Relaxed structures: Cd2AsCl

In Cd2AsCl, every As atom was replaced by P, Sb or Bi. Each began in the structure of Cd2AsCl, and the atoms and the lattice relaxed within its symmetry.

Cd2AsCl (R3m), relaxed in r2SCAN (our DFT code):
{"group": "R3m", "cell": {"a": 4.452, "c": 20.684}, "sites": [["As", "3a", 0, 0, 0.1345], ["Cd", "3a", 0, 0, 0.0122], ["Cd", "3a", 0, 0, 0.4779], ["Cl", "3a", 0, 0, 0.6254]]}

Cd2AsCl (R3m), relaxed in WC (GPAW):
{"group": "R3m", "cell": {"a": 4.411, "c": 20.389}, "sites": [["As", "3a", 0, 0, 0.8647], ["Cd", "3a", 0, 0, 0.5215], ["Cd", "3a", 0, 0, 0.9886], ["Cl", "3a", 0, 0, 0.3752]]}

Cd2PCl (R3m), relaxed in r2SCAN (our DFT code):
{"group": "R3m", "cell": {"a": 4.321, "c": 20.804}, "sites": [["Cd", "3a", 0, 0, 0.0153], ["Cd", "3a", 0, 0, 0.4769], ["Cl", "3a", 0, 0, 0.6251], ["P", "3a", 0, 0, 0.1327]]}

Cd2SbCl (R3m), unstable to distortion according to a learned potential, relaxed in r2SCAN (our DFT code):
{"group": "R3m", "cell": {"a": 4.719, "c": 20.708}, "sites": [["Cd", "3a", 0, 0, 0.5161], ["Cd", "3a", 0, 0, 0.9953], ["Cl", "3a", 0, 0, 0.3742], ["Sb", "3a", 0, 0, 0.8644]]}

Cd2SbCl (R3m), unstable to distortion according to a learned potential, relaxed in PBEsol (our DFT code):
{"group": "R3m", "cell": {"a": 4.669, "c": 20.524}, "sites": [["Cd", "3a", 0, 0, 0.0036], ["Cd", "3a", 0, 0, 0.4859], ["Cl", "3a", 0, 0, 0.6251], ["Sb", "3a", 0, 0, 0.1354]]}

Cd2BiCl (R3m), unstable to distortion according to a learned potential, relaxed in r2SCAN (our DFT code) (doubtful):
{"group": "R3m", "cell": {"a": 4.848, "c": 20.597}, "sites": [["Bi", "3a", 0, 0, 0.8624], ["Cd", "3a", 0, 0, 0.515], ["Cd", "3a", 0, 0, 0.9979], ["Cl", "3a", 0, 0, 0.3748]]}

Cd2BiCl (R3m), unstable to distortion according to a learned potential, relaxed in WC (GPAW):
{"group": "R3m", "cell": {"a": 4.787, "c": 20.361}, "sites": [["Bi", "3a", 0, 0, 0.137], ["Cd", "3a", 0, 0, 0.0004], ["Cd", "3a", 0, 0, 0.4875], ["Cl", "3a", 0, 0, 0.6251]]}

Cd2SbCl (R3m), held on the lattice of Cd2AsCl, relaxed in r2SCAN (our DFT code):
{"group": "R3m", "cell": {"a": 4.452, "c": 20.681}, "sites": [["Cd", "3a", 0, 0, 0.5088], ["Cd", "3a", 0, 0, 0.9974], ["Cl", "3a", 0, 0, 0.3757], ["Sb", "3a", 0, 0, 0.8682]]}

Cd2SbCl (R3m), held on the lattice of Cd2AsCl, relaxed in PBEsol (our DFT code):
{"group": "R3m", "cell": {"a": 4.414, "c": 20.451}, "sites": [["Cd", "3a", 0, 0, 0.0017], ["Cd", "3a", 0, 0, 0.4923], ["Cl", "3a", 0, 0, 0.6243], ["Sb", "3a", 0, 0, 0.1317]]}
